Relaxed structures: Cd3Hg2S3Te2

A uniaxial stress strained Cd3Hg2S3Te2 along [001]. Positive strain is tensile. Indices refer to the conventional cell of the ordered crystal (I-4m2). The atoms and the rest of the lattice relaxed, so that the only stress is the imposed one.

Cd3Hg2S3Te2 (I-4m2), relaxed in HSE06 (VASP):
{"group": "I-4m2", "cell": {"a": 4.375, "c": 30.65}, "sites": [["Cd", "2a", 0, 0, 0], ["Cd", "4e", 0, 0, 0.4102], ["Hg", "4e", 0, 0, 0.2038], ["S", "2d", 0, 0.5, 0.75], ["S", "4f", 0, 0.5, 0.5446], ["Te", "4f", 0, 0.5, 0.1469]]}

Cd3Hg2S3Te2 (I-4m2), relaxed in SOGGA11 (VASP):
{"group": "I-4m2", "cell": {"a": 4.49, "c": 31.913}, "sites": [["Cd", "2a", 0, 0, 0], ["Cd", "4e", 0, 0, 0.4098], ["Hg", "4e", 0, 0, 0.2033], ["S", "2d", 0, 0.5, 0.75], ["S", "4f", 0, 0.5, 0.5449], ["Te", "4f", 0, 0.5, 0.1468]]}

Cd3Hg2S3Te2 (I-4m2), -1.2% uniaxial strain along [001], relaxed in HSE06 (VASP):
{"group": "I-4m2", "cell": {"a": 4.396, "c": 30.282}, "sites": [["Cd", "2a", 0, 0, 0], ["Cd", "4e", 0, 0, 0.4104], ["Hg", "4e", 0, 0, 0.2038], ["S", "2d", 0, 0.5, 0.75], ["S", "4f", 0, 0.5, 0.5445], ["Te", "4f", 0, 0.5, 0.1468]]}

Cd3Hg2S3Te2 (I-4m2), -1.2% uniaxial strain along [001], relaxed in PBEsol (VASP):
{"group": "I-4m2", "cell": {"a": 4.362, "c": 29.937}, "sites": [["Cd", "2a", 0, 0, 0], ["Cd", "4e", 0, 0, 0.411], ["Hg", "4e", 0, 0, 0.2038], ["S", "2d", 0, 0.5, 0.75], ["S", "4f", 0, 0.5, 0.5442], ["Te", "4f", 0, 0.5, 0.1463]]}

Cd3Hg2S3Te2 (I-4m2), -1.2% uniaxial strain along [001], relaxed in r2SCAN (VASP):
{"group": "I-4m2", "cell": {"a": 4.408, "c": 30.112}, "sites": [["Cd", "2a", 0, 0, 0], ["Cd", "4e", 0, 0, 0.4111], ["Hg", "4e", 0, 0, 0.2038], ["S", "2d", 0, 0.5, 0.75], ["S", "4f", 0, 0.5, 0.5441], ["Te", "4f", 0, 0.5, 0.1463]]}

Cd3Hg2S3Te2 (I-4m2), -1.2% uniaxial strain along [001], relaxed in SOGGA11 (VASP):
{"group": "I-4m2", "cell": {"a": 4.509, "c": 31.532}, "sites": [["Cd", "2b", 0, 0, 0.5], ["Cd", "4e", 0, 0, 0.09], ["Hg", "4e", 0, 0, 0.2966], ["S", "2c", 0, 0.5, 0.25], ["S", "4f", 0, 0.5, 0.0448], ["Te", "4f", 0, 0.5, 0.6468]]}

Cd3Hg2S3Te2 (I-4m2), +1.2% uniaxial strain along [001], relaxed in HSE06 (VASP):
{"group": "I-4m2", "cell": {"a": 4.354, "c": 31.018}, "sites": [["Cd", "2a", 0, 0, 0], ["Cd", "4e", 0, 0, 0.41], ["Hg", "4e", 0, 0, 0.2037], ["S", "2d", 0, 0.5, 0.75], ["S", "4f", 0, 0.5, 0.5447], ["Te", "4f", 0, 0.5, 0.147]]}

Cd3Hg2S3Te2 (I-4m2), +1.2% uniaxial strain along [001], relaxed in PBEsol (VASP):
{"group": "I-4m2", "cell": {"a": 4.32, "c": 30.664}, "sites": [["Cd", "2a", 0, 0, 0], ["Cd", "4e", 0, 0, 0.4106], ["Hg", "4e", 0, 0, 0.2038], ["S", "2d", 0, 0.5, 0.75], ["S", "4f", 0, 0.5, 0.5445], ["Te", "4f", 0, 0.5, 0.1465]]}

Cd3Hg2S3Te2 (I-4m2), +1.2% uniaxial strain along [001], relaxed in r2SCAN (VASP):
{"group": "I-4m2", "cell": {"a": 4.365, "c": 30.843}, "sites": [["Cd", "2a", 0, 0, 0], ["Cd", "4e", 0, 0, 0.4106], ["Hg", "4e", 0, 0, 0.2037], ["S", "2d", 0, 0.5, 0.75], ["S", "4f", 0, 0.5, 0.5444], ["Te", "4f", 0, 0.5, 0.1465]]}

Cd3Hg2S3Te2 (I-4m2), +1.2% uniaxial strain along [001], relaxed in SOGGA11 (VASP):
{"group": "I-4m2", "cell": {"a": 4.471, "c": 32.298}, "sites": [["Cd", "2b", 0, 0, 0.5], ["Cd", "4e", 0, 0, 0.0903], ["Hg", "4e", 0, 0, 0.2967], ["S", "2c", 0, 0.5, 0.25], ["S", "4f", 0, 0.5, 0.045], ["Te", "4f", 0, 0.5, 0.6469]]}

Cd3Hg2S3Te2 (I-4m2), +2.4% uniaxial strain along [001], relaxed in HSE06 (VASP):
{"group": "I-4m2", "cell": {"a": 4.333, "c": 31.386}, "sites": [["Cd", "2b", 0, 0, 0.5], ["Cd", "4e", 0, 0, 0.0901], ["Hg", "4e", 0, 0, 0.2963], ["S", "2c", 0, 0.5, 0.25], ["S", "4f", 0, 0.5, 0.0448], ["Te", "4f", 0, 0.5, 0.647]]}

Cd3Hg2S3Te2 (I-4m2), +2.4% uniaxial strain along [001], relaxed in PBEsol (VASP):
{"group": "I-4m2", "cell": {"a": 4.299, "c": 31.027}, "sites": [["Cd", "2b", 0, 0, 0.5], ["Cd", "4e", 0, 0, 0.0896], ["Hg", "4e", 0, 0, 0.2962], ["S", "2c", 0, 0.5, 0.25], ["S", "4f", 0, 0.5, 0.0446], ["Te", "4f", 0, 0.5, 0.6466]]}

Cd3Hg2S3Te2 (I-4m2), +2.4% uniaxial strain along [001], relaxed in r2SCAN (VASP):
{"group": "I-4m2", "cell": {"a": 4.344, "c": 31.209}, "sites": [["Cd", "2a", 0, 0, 0], ["Cd", "4e", 0, 0, 0.4104], ["Hg", "4e", 0, 0, 0.2037], ["S", "2d", 0, 0.5, 0.75], ["S", "4f", 0, 0.5, 0.5445], ["Te", "4f", 0, 0.5, 0.1465]]}

Cd3Hg2S3Te2 (I-4m2), +2.4% uniaxial strain along [001], relaxed in SOGGA11 (VASP):
{"group": "I-4m2", "cell": {"a": 4.452, "c": 32.681}, "sites": [["Cd", "2a", 0, 0, 0], ["Cd", "4e", 0, 0, 0.4095], ["Hg", "4e", 0, 0, 0.2033], ["S", "2d", 0, 0.5, 0.75], ["S", "4f", 0, 0.5, 0.5451], ["Te", "4f", 0, 0.5, 0.147]]}

Cd3Hg2S3Te2 (I-4m2), +2.4% uniaxial strain along [001], other dimensions held, relaxed in HSE06 (VASP):
{"group": "I-4m2", "cell": {"a": 4.375, "c": 31.386}, "sites": [["Cd", "2a", 0, 0, 0], ["Cd", "4e", 0, 0, 0.4099], ["Hg", "4e", 0, 0, 0.2037], ["S", "2d", 0, 0.5, 0.75], ["S", "4f", 0, 0.5, 0.5448], ["Te", "4f", 0, 0.5, 0.147]]}

Cd3Hg2S3Te2 (I-4m2), +2.4% uniaxial strain along [001], other dimensions held, relaxed in PBEsol (VASP):
{"group": "I-4m2", "cell": {"a": 4.341, "c": 31.027}, "sites": [["Cd", "2b", 0, 0, 0.5], ["Cd", "4e", 0, 0, 0.0896], ["Hg", "4e", 0, 0, 0.2963], ["S", "2c", 0, 0.5, 0.25], ["S", "4f", 0, 0.5, 0.0446], ["Te", "4f", 0, 0.5, 0.6466]]}

Cd3Hg2S3Te2 (I-4m2), +2.4% uniaxial strain along [001], other dimensions held, relaxed in r2SCAN (VASP):
{"group": "I-4m2", "cell": {"a": 4.386, "c": 31.209}, "sites": [["Cd", "2b", 0, 0, 0.5], ["Cd", "4e", 0, 0, 0.0895], ["Hg", "4e", 0, 0, 0.2964], ["S", "2c", 0, 0.5, 0.25], ["S", "4f", 0, 0.5, 0.0445], ["Te", "4f", 0, 0.5, 0.6465]]}

Cd3Hg2S3Te2 (I-4m2), +2.4% uniaxial strain along [001], other dimensions held, relaxed in SOGGA11 (VASP):
{"group": "I-4m2", "cell": {"a": 4.489, "c": 32.681}, "sites": [["Cd", "2a", 0, 0, 0], ["Cd", "4e", 0, 0, 0.4096], ["Hg", "4e", 0, 0, 0.2032], ["S", "2d", 0, 0.5, 0.75], ["S", "4f", 0, 0.5, 0.545], ["Te", "4f", 0, 0.5, 0.1469]]}
